Relaxed structures: WSeS

Biaxial strain was applied to WSeS in the (0001) plane. Positive strain is tensile. Indices refer to the conventional cell of the ordered crystal (P-6m2). The atoms and the rest of the lattice relaxed, so that the only stress is the imposed one.

WSeS (P-6m2), -2.4% biaxial strain in the (0001) plane, relaxed in PBE+D3(BJ) (VASP):
{"group": "P-6m2", "cell": {"a": 3.139, "c": 25.158}, "sites": [["S", "2h", "1/3", "2/3", 0.4372], ["S", "2i", "2/3", "1/3", 0.3215], ["Se", "2h", "1/3", "2/3", 0.0693], ["Se", "2i", "2/3", "1/3", 0.1896], ["W", "1e", "2/3", "1/3", 0], ["W", "1f", "2/3", "1/3", 0.5], ["W", "2h", "1/3", "2/3", 0.2592]]}

WSeS (P-6m2), -1.2% biaxial strain in the (0001) plane, relaxed in PBE+D3(BJ) (VASP):
{"group": "P-6m2", "cell": {"a": 3.177, "c": 25.048}, "sites": [["S", "2h", "1/3", "2/3", 0.4375], ["S", "2i", "2/3", "1/3", 0.3212], ["Se", "2h", "1/3", "2/3", 0.0689], ["Se", "2i", "2/3", "1/3", 0.1898], ["W", "1e", "2/3", "1/3", 0], ["W", "1f", "2/3", "1/3", 0.5], ["W", "2h", "1/3", "2/3", 0.2591]]}

WSeS (P-6m2), +1.2% biaxial strain in the (0001) plane, relaxed in PBE+D3(BJ) (VASP):
{"group": "P-6m2", "cell": {"a": 3.254, "c": 24.838}, "sites": [["S", "2h", "1/3", "2/3", 0.438], ["S", "2i", "2/3", "1/3", 0.3204], ["Se", "2h", "1/3", "2/3", 0.0683], ["Se", "2i", "2/3", "1/3", 0.1903], ["W", "1e", "2/3", "1/3", 0], ["W", "1f", "2/3", "1/3", 0.5], ["W", "2h", "1/3", "2/3", 0.2589]]}

WSeS (P-6m2), +2.4% biaxial strain in the (0001) plane, relaxed in PBE+D3(BJ) (VASP):
{"group": "P-6m2", "cell": {"a": 3.293, "c": 24.736}, "sites": [["S", "2h", "1/3", "2/3", 0.4382], ["S", "2i", "2/3", "1/3", 0.32], ["Se", "2h", "1/3", "2/3", 0.068], ["Se", "2i", "2/3", "1/3", 0.1904], ["W", "1e", "2/3", "1/3", 0], ["W", "1f", "2/3", "1/3", 0.5], ["W", "2h", "1/3", "2/3", 0.2588]]}

WSeS (P-6m2), +2.4% biaxial strain in the (0001) plane, other dimensions held, relaxed in PBE+D3(BJ) (VASP):
{"group": "P-6m2", "cell": {"a": 3.293, "c": 24.946}, "sites": [["S", "2h", "1/3", "2/3", 0.4387], ["S", "2i", "2/3", "1/3", 0.3195], ["Se", "2h", "1/3", "2/3", 0.0675], ["Se", "2i", "2/3", "1/3", 0.1909], ["W", "1e", "2/3", "1/3", 0], ["W", "1f", "2/3", "1/3", 0.5], ["W", "2h", "1/3", "2/3", 0.2588]]}
